Relaxed structures: Sc4RhPdGa2

One point defect at a time was put into Sc4RhPdGa2: Ga-on-Sc antisite (next to 4 Ga, 1 Pd and 3 Rh); Rh vacancy. The perfect cell has 32 atoms. Its lattice was held, and the atoms relaxed.

A neutral Ga-on-Sc antisite (next to 4 Ga, 1 Pd and 3 Rh) in Sc4RhPdGa2 (R-3m), 32-atom cell, relaxed in r2SCAN:
{"group": "R3m", "cell": {"a": 9.346, "c": 22.88}, "sites": [["Ga", "3a", 0, 0, 0.2416], ["Ga", "3a", 0, 0, 0.6206], ["Ga", "3a", 0, 0, 0.7361], ["Ga", "9b", 0.1702, 0.3403, 0.0887], ["Ga", "9b", 0.1729, 0.3458, 0.586], ["Pd", "3a", 0, 0, 0.4892], ["Pd", "9b", 0.1784, 0.3568, 0.8375], ["Rh", "3a", 0, 0, 0.9855], ["Rh", "9b", 0.172, 0.344, 0.3362], ["Sc", "3a", 0, 0, 0.1205], ["Sc", "3a", 0, 0, 0.3711], ["Sc", "3a", 0, 0, 0.8707], ["Sc", "9b", 0.1684, 0.3368, 0.7075], ["Sc", "9b", 0.1702, 0.3404, 0.962], ["Sc", "9b", 0.1713, 0.3425, 0.4566], ["Sc", "9b", 0.1741, 0.3483, 0.2137]]}

A neutral Ga-on-Sc antisite (next to 4 Ga, 1 Pd and 3 Rh) in Sc4RhPdGa2 (R-3m), 32-atom cell, relaxed in PBEsol:
{"group": "R3m", "cell": {"a": 9.269, "c": 22.69}, "sites": [["Ga", "3a", 0, 0, 0.2482], ["Ga", "3a", 0, 0, 0.6255], ["Ga", "3a", 0, 0, 0.7471], ["Ga", "9b", 0.003, 0.5015, 0.2497], ["Ga", "9b", 0.0032, 0.5016, 0.7511], ["Pd", "3a", 0, 0, 0.5021], ["Pd", "9b", 0.1688, 0.3375, 0.8329], ["Rh", "3a", 0, 0, 0], ["Rh", "9b", 0.0009, 0.5005, 0.0008], ["Sc", "3a", 0, 0, 0.1233], ["Sc", "3a", 0, 0, 0.3746], ["Sc", "3a", 0, 0, 0.8762], ["Sc", "9b", 0.0001, 0.5001, 0.123], ["Sc", "9b", 0.0047, 0.5024, 0.3722], ["Sc", "9b", 0.1677, 0.3353, 0.96], ["Sc", "9b", 0.1694, 0.3388, 0.2112]]}

A neutral Rh vacancy in Sc4RhPdGa2 (R-3m), 32-atom cell, relaxed in r2SCAN (doubtful: the cell's symmetry or starting geometry may have kept it from a lower structure):
{"group": "R-3m", "cell": {"a": 9.346, "c": 22.88}, "sites": [["Ga", "6c", 0, 0, 0.2494], ["Ga", "18h", 0.0034, 0.5017, 0.7498], ["Pd", "3b", 0, 0, 0.5], ["Pd", "9d", 0, 0.5, 0.5], ["Rh", "9e", 0, 0.5, 0], ["Sc", "6c", 0, 0, 0.1228], ["Sc", "6c", 0, 0, 0.374], ["Sc", "18h", 0.0009, 0.5005, 0.1236], ["Sc", "18h", 0.0014, 0.5007, 0.6267]]}

A neutral Rh vacancy in Sc4RhPdGa2 (R-3m), 32-atom cell, relaxed in PBEsol (doubtful: the cell's symmetry or starting geometry may have kept it from a lower structure):
{"group": "R-3m", "cell": {"a": 9.269, "c": 22.69}, "sites": [["Ga", "6c", 0, 0, 0.2493], ["Ga", "18h", 0.0021, 0.501, 0.7502], ["Pd", "3b", 0, 0, 0.5], ["Pd", "9d", 0, 0.5, 0.5], ["Rh", "9e", 0, 0.5, 0], ["Sc", "6c", 0, 0, 0.1222], ["Sc", "6c", 0, 0, 0.3738], ["Sc", "18h", 0.0004, 0.5002, 0.1234], ["Sc", "18h", 0.0027, 0.5014, 0.6269]]}
